Computed properties of MgCd3AsSe2I (P1)

This crystal was derived from Cd4AsSe2I (I-42m) by rearranging the As and Se atoms into a pattern of space group I-4, then replacing 25% of the Cd by Mg in an ordered pattern.

The geometry is from HSE06 (VASP, 450 eV cutoff). Values from r2SCAN (VASP) follow a separate relaxation.

Computing times, on virtual CPUs of a shared Intel Xeon server
Method | k-points | One run
HSE06 (VASP) | 3×3×3 | 6.3 min on 16 CPUs
r2SCAN (VASP) | 6×6×6 | 3.7 min on 12 CPUs
HLE17 (VASP) | 6×6×6 | 8.3 min on 4 CPUs
SCAN0 (VASP) | 3×3×3 | 5.6 min on 16 CPUs
One run is the wall time to compute the 8-atom cell from scratch, at fixed geometry with those k-points, plus any analysis of its bands, orbitals and charges, which differs between methods. Semilocal runs correct the energies, forces and stresses of HSE06 (VASP) for a coarse k-mesh, and a single run's time leaves them out.

Spin-orbit coupling is left out of the properties listed below, though the crystal holds I. The formation energy's elemental references include the I2 molecule. The HSE06 k-mesh is coarse, which can put its gap about 0.05 eV off.

Property | HSE06 | r2SCAN
Band gap (eV) | 1.72 | 1.38
Formation energy (eV/atom) | −0.714 | −0.738
Volume per atom (Å³) | 30.68 | 30.50

In HSE06 the gap is direct; the valence edge is mainly Se p and As p. SCAN0 typically makes a semiconductor's gap 0.7 eV too wide. The hybrid SCAN0 in the program VASP disagrees on the band gap, giving 2.51 eV. Local-orbital LDA in the program GPAW disagrees on the band gap, giving 0.68 eV.

At 0 K, the machine-learned potential PET-OMat-S finds no imaginary vibration in a supercell of 64 atoms. Its HSE06 energy of mixing from Cd4AsSe2I and Mg4AsSe2I in the I-4 structure is −4 meV/atom.

data_MgCd3AsSe2I
_symmetry_space_group_name_H-M 'P1'
_symmetry_Int_Tables_number 1
_cell_length_a 6.257
_cell_length_b 6.257
_cell_length_c 7.665
_cell_angle_alpha 114.08
_cell_angle_beta 113.86
_cell_angle_gamma 90.17
loop_
_atom_site_label
_atom_site_fract_x
_atom_site_fract_y
_atom_site_fract_z
Se1 0.9959 0.004 0.993
As1 0.7479 0.2404 0.5098
Se2 0.2592 0.7553 0.4999
Mg1 0.6368 0.0939 0.7347
Cd1 0.9159 0.9327 0.2823
Cd2 0.0627 0.6265 0.7039
Cd3 0.3786 0.3526 0.2832
I1 0.503 0.4945 0.9932